Crystal record: Ti6Mo2Al3Co (Cmmm)

Ti6Mo2Al3Co was built from Ti3MoAl2 (Cmmm) by replacing 25% of the Al by Co in an ordered pattern.

We optimised the atoms and lattice with plane-wave r2SCAN in VASP, keeping the symmetry. We then ran optPBE-vdW (VASP) on the result. For comparison we relaxed it with PBEsol (VASP) and the machine-learned potential PET-OMat-S.

Computing times, on virtual CPUs of a shared Intel Xeon server
Method | k-points | One run
r2SCAN (VASP) | 8×8×5 | not given
PBEsol (VASP) | 8×8×5 | not given
optPBE-vdW (VASP) | 8×8×5 | not given
PET-OMat-S | n/a | under 1 s on 1 CPU
PBEsol+DMFT (w2dynamics) | 8×6×8 | 20 min on 16 CPUs
One run is the wall time to compute the 12-atom cell from scratch, at fixed geometry with those k-points, plus any analysis of its bands, orbitals and charges, which differs between methods. DMFT's k-points and times are for primitive cells, which can have fewer atoms, and one run covers its bands and all the iterations of its loop.

r2SCAN tends to overstate a metal's moments. optPBE-vdW is a nonlocal van der Waals functional whose exchange was fitted to molecular dimers. The density of states is a broadened average over interpolated bands, and can be 20% or more from the value at the Fermi level itself. The spins were started parallel, and another order may lie lower.

The crystal is orthorhombic (Cmmm). Its primitive cell in POSCAR format:
Ti6Mo2Al3Co
1.0
6.7533 0 2.2531
-6.7533 0 2.2531
0 -6.1518 0
Co Al Ti Mo
1 3 6 2
Direct
0.5 0.5 0
0.5 0.5 0.5
0.8338 0.1662 0.5
0.1662 0.8338 0.5
0 0 0.2337
0 0 0.7663
0.6656 0.3344 0.234
0.3344 0.6656 0.766
0.3344 0.6656 0.234
0.6656 0.3344 0.766
0.8358 0.1642 0
0.1642 0.8358 0

Property | r2SCAN | PBEsol | PET-OMat-S | optPBE-vdW
Formation energy (eV/atom) | −0.377 | −0.355 | −0.343 | n/a
Spin moment per atom (μB) | 0.09 | 0.04 | n/a | 0.05
Volume per atom (Å³) | 15.60 | 15.12 | 15.64 | n/a
Bulk modulus (GPa) | n/a | n/a | 129 | n/a
Density of states within 0.4 eV of E_F (states/eV per atom) | 0.59 | 0.69 | n/a | 0.71

It has no band gap in r2SCAN, and the states at the Fermi level are mainly Ti d. The force field EAM disagrees on the volume per atom, giving 16.89 Å³. Dynamical mean-field theory (PBEsol+DMFT in w2dynamics; U = 7.3 eV and J = 0.88 eV on Co d; U = 3.2 eV and J = 0.53 eV on Mo d; U = 3.7 eV and J = 0.57 eV on Ti d) describes the paramagnet at 600 K. Such results depend on U and J. The paramagnet is a Fermi liquid. It has a mass enhancement of 1.4 and no large unscreened d moment.

At 0 K, PET-OMat-S finds no imaginary vibration in a supercell of 24 atoms. Its r2SCAN energy of mixing from Ti3MoAl2 and Ti3MoCo2 in the Cmmm structure is +7 meV/atom.